Crystal record: ZnSn2 (Fm-3m)

The starting structure is a calculated one from the Alexandria database (agm002246878).

Structure relaxed by r2SCAN in our DFT code. Relaxed separately: PBEsol (our DFT code).

Computing times, on virtual CPUs of a shared AMD EPYC server
Method | k-points | One run
r2SCAN (our DFT code) | 11×11×11 | 16 s on 1 CPU
PBEsol (our DFT code) | 11×11×11 | 12 s on 1 CPU
mBEEF (VASP) | 11×11×11 | not given
r2SCAN+rVV10 (our DFT code) | 11×11×11 | 15 s on 1 CPU
HSE06 (our DFT code) | 9×9×9 | 29 s on 4 CPUs
RPA@r2SCAN (VASP) | n/a | not given
One run is the wall time to compute the 3-atom cell from scratch, at fixed geometry with those k-points, plus any analysis of its bands, orbitals and charges, which differs between methods. The RPA's time for a cell covers about twenty starts of its program, on the primitive cell and several k-meshes, which count as one run.

The plasma energy is the unscreened one, from the bands' slopes on the Fermi surface, which was sampled on a fine grid of its own, and not on the k-mesh. It is not the plasmon's energy, which is shifted by transitions between bands. Among metals that have been measured, Drude fits to optical data mostly come within 10% of such values for simple and noble metals. They are up to about 40% lower for transition metals and their compounds, and lower still for strongly correlated ones. The product ρλ of resistivity and mean free path follows from the Fermi surface alone, which was sampled on a fine grid of its own, and not on the k-mesh. It assumes one mean free path λ for all electrons, and gives neither ρ nor λ by itself. The smaller it is, the less resistivity a thin film's or wire's surfaces add. As a guide to real films it is rough: among metals that have been measured, fits to resistivity against thickness match it for some, and are larger for most, at times tenfold.

data_ZnSn2
_symmetry_space_group_name_H-M 'Fm-3m'
_symmetry_Int_Tables_number 225
_cell_length_a 6.686
_cell_length_b 6.686
_cell_length_c 6.686
_cell_angle_alpha 90
_cell_angle_beta 90
_cell_angle_gamma 90
loop_
_atom_site_label
_atom_site_fract_x
_atom_site_fract_y
_atom_site_fract_z
Zn1 0 0 0
Sn1 0.25 0.25 0.25

Property | Method and value
Formation energy (eV/atom) | r2SCAN gives 0.155, PBEsol gives 0.053
Volume per atom (Å³) | r2SCAN gives 24.91, PBEsol gives 24.40
Drude plasma energy (mean over directions), in eV | r2SCAN gives 7.34, PBEsol gives 7.44
Resistivity times mean free path, ρλ (mean over directions), in 10⁻¹⁶ Ω m² | r2SCAN gives 11.15, PBEsol gives 11.06

It has no band gap in r2SCAN, and the states at the Fermi level are mainly Sn p.

At 0 K, PBEsol finds almost no stiffness against one strain. In r2SCAN it is unstable against its elements. The RPA's numerical error is about 5 meV per atom in a crystal with a clear gap and 15 in one without, or at times three times that, so it doesn't resolve smaller differences. In RPA@r2SCAN (VASP), at the r2SCAN geometry, this crystal's formation energy from the elements is 0.132 eV/atom.